Computed properties of GaTeH (P1)

This crystal was derived from GaSH (P1) by replacing S by Te.

Method
Our DFT code relaxed the cell in rVV10, with our DFT code's soft PAW datasets, plane waves to 420 eV, Gaussian smearing of 0.02 eV. A copy was also relaxed with the hybrid HSE06+D3(BJ) (our DFT code) and the machine-learned potential PET-OMat-S+D3(BJ).

Computing times, on virtual CPUs of a shared AMD EPYC server
Method | k-points | One run
rVV10 (our DFT code) | 7×7×3 | 49 s on 1 CPU
r2SCAN+D3(BJ) (our DFT code) | 7×7×3 | 42 s on 1 CPU
DD-r2SCANH (VASP) | 4×4×2 | not given
HSE06+D3(BJ) (our DFT code) | 4×4×2 | 57 s on 1 CPU
PET-OMat-S+D3(BJ) | n/a | under 1 s on 1 CPU
One run is the wall time to compute the 6-atom cell from scratch, at fixed geometry with those k-points, plus any analysis of its bands, orbitals and charges, which differs between methods. One run of DD-r2SCANH (VASP) leaves out the run for its permittivity. Semilocal runs correct the energies, forces and stresses of HSE06+D3(BJ) (our DFT code) for a coarse k-mesh, and a single run's time leaves them out.

Spin-orbit coupling is left out of the properties listed below, though the crystal holds Te. HSE06+D3(BJ) (our DFT code): In tests on layered crystals, this functional made a layer's own lattice about 1% too small, and put the layers about 3% too close. The HSE06+D3(BJ) k-mesh is coarse, which can put its gap about 0.05 eV off. The geometry comes from the rVV10 functional, which tends to make lattice constants too large, by up to about 3%.

Properties
Property | rVV10 | HSE06+D3(BJ) | PET-OMat-S+D3(BJ)
Band gap (eV) | 0.97 | 1.89 | n/a
Formation energy (eV/atom) | −0.204 | −0.235 | −0.203
Volume per atom (Å³) | 25.69 | 23.72 | 24.67
Bulk modulus (GPa) | n/a | n/a | 14

In rVV10 the gap is indirect; the valence edge is mainly Te p; the conduction edge is mainly Te p and Ga s. BEEF-vdW in the program VASP disagrees on the volume per atom, giving 28.64 Å³. Local-orbital optB88-vdW in the program CP2K has no result, as its relaxation didn't settle in 14 steps.

Stability
At 0 K, rVV10 finds it unstable, with imaginary vibration at the zone centre (down to 41i cm⁻¹).

Structure
The crystal is triclinic, P1 (No. 1), with a = 4.156 Å, b = 4.157 Å, c = 10.291 Å, α = 90.1°, β = 90.1°, γ = 119.9°. Its sites are H (0.086, 0.085, 0.6192), (0.928, 0.891, 0.6086); Te (0.665, 0.336, 0.8694), (0.669, 0.340, 0.3585); Ga (0.000, 0.004, 0.9937), (0.001, 0.006, 0.2342).